Computed properties of AlZrTa (Cmme)

This crystal was derived from MgZrTa (Cmme) by replacing Mg by Al.

How was it computed?
Our DFT code relaxed the cell in PBEsol, with our DFT code's soft PAW datasets, plane waves to 420 eV, Gaussian smearing of 0.1 eV. A copy was also relaxed with the machine-learned potential PET-OMAD-S.

Computing times, on virtual CPUs of a shared AMD EPYC server
Method | k-points | One run
PBEsol (our DFT code) | 14×14×3 | 42 s on 1 CPU
r2SCAN (our DFT code) | 14×14×3 | 41 s on 1 CPU
TM (VASP) | 14×14×3 | not given
HSE06 (our DFT code) | 11×11×3 | 95 s on 4 CPUs
HSE12 (our DFT code) | 11×11×3 | 97 s on 4 CPUs
PET-OMAD-S | n/a | under 1 s on 1 CPU
One run is the wall time to compute the 6-atom cell from scratch, at fixed geometry with those k-points, plus any analysis of its bands, orbitals and charges, which differs between methods.

The plasma energy is the unscreened one, from the bands' slopes on the Fermi surface, which was sampled on a fine grid of its own, and not on the k-mesh. It is not the plasmon's energy, which is shifted by transitions between bands. Among metals that have been measured, Drude fits to optical data mostly come within 10% of such values for simple and noble metals. They are up to about 40% lower for transition metals and their compounds, and lower still for strongly correlated ones. The mean over directions is a root mean square. Spin-orbit coupling can matter with Ta: in tests on metals with 5d elements, it lowered the plasma energy by 5% typically and 17% at most. The product ρλ of resistivity and mean free path follows from the Fermi surface alone, which was sampled on a fine grid of its own, and not on the k-mesh. It assumes one mean free path λ for all electrons, and gives neither ρ nor λ by itself. The smaller it is, the less resistivity a thin film's or wire's surfaces add. As a guide to real films it is rough: among metals that have been measured, fits to resistivity against thickness match it for some, and are larger for most, at times tenfold. The mean over directions is a harmonic one. Spin-orbit coupling can matter with Ta: in tests on W and Pt, it raised ρλ by 10 to 25%.

Where are the atoms?
The crystal is orthorhombic (Cmme). Its primitive cell in extended XYZ format, in Å:
6
Lattice="1.7904 -2.3415 0 1.7904 2.3415 0 0 0 13.2935" pbc="T T T"
Al 1.79 1.171 1.004
Al 1.79 -1.171 12.29
Zr 1.79 1.171 10.035
Zr 1.79 -1.171 3.258
Ta 1.79 1.171 5.576
Ta 1.79 -1.171 7.717

What does the calculation predict?
Method | Formation energy (eV/atom) | Volume per atom (Å³) | Drude plasma energy (mean over directions), in eV | Resistivity times mean free path, ρλ (mean over directions), in 10⁻¹⁶ Ω m²
PBEsol | −0.042 | 18.58 | 4.89 | 9.4
PET-OMAD-S | −0.056 | 18.55 | n/a | n/a

It has no band gap in PBEsol, and the states at the Fermi level are mainly Zr d and Ta d. It has none in HSE06 or HSE12 either.

What is known of its stability?
At 0 K, PBEsol finds an imaginary vibration in a supercell of 300 atoms, which may only come from too few k-points.